Relaxed structures: SrHF

In strained SrHF, one F atom in 8 was replaced by O, S or Se. All runs used one cell of 24 atoms, in which the atoms and the lattice normal to the strained plane relaxed.

SrHF (I-4m2), under +0.75% of biaxial strain in the (001) plane, relaxed in PBEsol (Quantum ESPRESSO):
{"group": "I-4m2", "cell": {"a": 4.112, "c": 5.729}, "sites": [["F", "2d", 0, 0.5, 0.75], ["H", "2c", 0, 0.5, 0.25], ["Sr", "2a", 0, 0, 0]]}

O substituting for F in SrHF (I-4m2), under +0.75% of biaxial strain in the (001) plane, 1 in 8, spin-polarized, relaxed in PBEsol (Quantum ESPRESSO):
{"group": "I-4m2", "cell": {"a": 8.224, "c": 11.374}, "sites": [["F", "2a", 0, 0, 0], ["F", "4f", 0, 0.5, 0.0035], ["F", "8h", 0.2489, 0.2511, 0.75], ["H", "2c", 0, 0.5, 0.25], ["H", "2d", 0, 0.5, 0.75], ["H", "4e", 0, 0, 0.2562], ["H", "8g", 0.2442, 0.2442, 0], ["O", "2b", 0, 0, 0.5], ["Sr", "8i", 0, 0.2477, 0.618], ["Sr", "8i", 0, 0.2501, 0.1259]]}

S substituting for F in SrHF (I-4m2), under +0.75% of biaxial strain in the (001) plane, 1 in 8, spin-polarized, relaxed in PBEsol (Quantum ESPRESSO):
24
Lattice="-4.1119 -4.1118 -5.9565 4.1119 -4.1119 5.9566 -4.1118 4.1118 5.9564" pbc="T T T"
H -2.05 -4.117 -1.489
S -4.112 -2.056 -1.489
H 0 -6.168 1.338
F -2.056 -4.112 1.489
H 0 -2.056 1.489
F -6.168 0 1.489
F -2.054 -0.002 1.489
H -4.112 -2.056 1.641
Sr -2.046 -2.057 2.988
Sr 2.046 -2.055 2.988
F -4.112 2.056 4.402
H -2.061 -4.106 4.468
H 2.069 -4.099 4.467
F -4.112 -2.056 4.467
F 0 -2.056 4.533
H -2.068 -0.013 4.467
Sr -4.113 0.01 5.946
Sr -4.111 4.102 5.947
Sr 0.002 -4.013 6.09
Sr -0.002 -0.099 6.091
H 0 -2.056 7.446
F -2.058 0.002 7.446
Sr -1.957 -2.054 8.801
Sr 1.957 -2.058 8.801

Se substituting for F in SrHF (I-4m2), under +0.75% of biaxial strain in the (001) plane, 1 in 8, spin-polarized, relaxed in PBEsol (Quantum ESPRESSO):
24
Lattice="-4.1127 -4.1111 -6.0244 4.1127 -4.1127 6.0255 -4.1111 4.1111 6.0232" pbc="T T T"
H -2.043 -4.125 -1.505
Se -4.114 -2.057 -1.506
H 0 -6.168 1.332
F -2.062 -4.119 1.506
H 0.001 -2.056 1.506
F -6.161 0.007 1.505
F -2.061 0.005 1.506
H -4.111 -2.056 1.681
Sr -2.047 -2.057 3.03
Sr 2.048 -2.056 3.031
F -4.112 2.055 4.429
H -2.069 -4.1 4.517
H 2.075 -4.094 4.519
F -4.111 -2.056 4.518
H -2.073 -0.018 4.518
F 0 -2.057 4.607
Sr -4.111 0.008 6.006
Sr 0.003 -3.977 6.191
Sr 0 -0.137 6.192
H 0.001 -2.057 7.531
F -2.05 -0.006 7.53
Sr -1.919 -2.055 8.87
Sr 1.921 -2.058 8.87
Sr 0.002 -0.01 12.03
